Relaxed structures: GaAl2NP2

Films of GaAl2NP2 with (100) faces were cut to different thicknesses. Each has the bulk's composition, and bare surfaces. Indices refer to the conventional cell of the ordered crystal (I-4m2). The in-plane lattice was held at the bulk's, and all atoms relaxed.

The (100) surface of GaAl2NP2 (I-4m2), 3.7 Å film, relaxed in PBE (VASP):
12
Lattice="3.6653 0 0 0 14.9552 0 0 0 14.8322" pbc="T T F"
P 0 0.88 5.378
Al 1.833 2.202 5.749
N 1.833 4.006 5.961
Al 0 4.693 6.014
P 0 7.004 6.046
Ga 1.833 7.386 7.36
Ga 0 14.863 7.472
Al 1.833 12.171 8.818
P 1.833 14.482 8.786
N 0 11.484 8.871
Al 0 9.679 9.083
P 1.833 8.358 9.455

The (100) surface of GaAl2NP2 (I-4m2), 5.5 Å film, relaxed in PBE (VASP):
18
Lattice="3.6653 0 0 0 14.9552 0 0 0 16.6643" pbc="T T F"
P 0 1.497 6.174
P 0 5.892 6.175
Ga 1.833 7.132 6.75
N 0 11.427 6.743
Al 1.833 12.035 6.768
Al 1.833 2.668 6.861
Ga 0 0.341 8.332
N 1.833 3.86 8.332
Al 0 4.767 8.332
P 1.833 8.896 8.332
Al 0 10.382 8.332
P 1.833 13.833 8.332
Al 1.833 2.668 9.804
Ga 1.833 7.132 9.915
N 0 11.427 9.922
Al 1.833 12.035 9.896
P 0 1.497 10.49
P 0 5.892 10.489

The (100) surface of GaAl2NP2 (I-4m2), 7.3 Å film, relaxed in PBE (VASP):
24
Lattice="3.6653 0 0 0 14.9552 0 0 0 18.4965" pbc="T T F"
P 0 1.748 6.185
P 0 5.797 6.345
N 0 11.308 6.641
Al 1.833 11.855 6.623
Ga 1.833 7.039 6.933
Al 1.833 2.756 7.134
Ga 0 0.2 7.976
P 1.833 13.719 8.037
Al 0 10.3 8.227
P 1.833 8.853 8.369
Al 0 4.801 8.523
N 1.833 3.876 8.639
N 0 11.354 9.857
Al 1.833 12.278 9.973
P 0 1.376 10.128
Al 1.833 2.823 10.27
P 0 6.241 10.459
Ga 1.833 7.677 10.521
Al 0 10.234 11.362
Ga 0 14.517 11.564
N 1.833 3.83 11.856
Al 0 4.377 11.874
P 1.833 13.275 12.152
P 1.833 9.226 12.312
